Crystal record: Y4SiPTe2 (Imma)

Y4SiPTe2 was built from Y4SnPTe2 (P2/m) by rearranging the P and Te atoms into a pattern of space group C2/m, then replacing Sn by Si.

Method
We optimised the atoms and lattice with plane-wave r2SCAN, keeping the symmetry. For comparison we relaxed it with PBEsol and the machine-learned potential PET-OMAD-S.

Computing times, on virtual CPUs of a shared AMD EPYC server
Method | k-points | One run
r2SCAN | 5×5×5 | 2.4 min on 1 CPU
PBEsol | 5×5×5 | 1.8 min on 1 CPU
HSE06 | 5×5×5 | 88 s on 12 CPUs
PET-OMAD-S | n/a | under 1 s on 1 CPU
One run is the wall time to compute the 16-atom cell from scratch, at fixed geometry with those k-points, plus any analysis of its bands, orbitals and charges, which differs between methods.

The formation energy's elemental references include orthorhombic P. The density of states is a broadened average over interpolated bands, and can be 20% or more from the value at the Fermi level itself.

Structure
Orthorhombic, Imma (No. 74), with a = 8.418 Å, b = 11.975 Å, c = 8.511 Å
P 4b (0, 0, 1/2)
Te 4a (0, 0, 0), 4c (1/4, 1/4, 1/4)
Y 8g (1/4, 0.0127, 3/4), 4e (0, 1/4, 0.520), 4e (0, 3/4, 0.025)
Si 4d (1/4, 1/4, 3/4)

Properties
Property | Method and value
Formation energy (eV/atom) | r2SCAN gives −1.511, PBEsol gives −1.337, PET-OMAD-S gives −1.346
Volume per atom (Å³) | r2SCAN gives 26.81, PBEsol gives 25.68, PET-OMAD-S gives 25.56
Bulk modulus (GPa) | r2SCAN gives 71, PBEsol gives 73, PET-OMAD-S gives 70
Density of states within 0.4 eV of E_F (states/eV per atom) | r2SCAN gives 0.26, PBEsol gives 0.27
Shear modulus (GPa) | r2SCAN gives 47, PBEsol gives 46, PET-OMAD-S gives 42
Debye temperature from elasticity (K) | r2SCAN gives 330, PBEsol gives 325, PET-OMAD-S gives 311

It has no band gap in r2SCAN, and the states at the Fermi level are mainly Y d. It has none in HSE06 either.

Stability
At 0 K, PET-OMAD-S finds no imaginary vibration at the zone centre.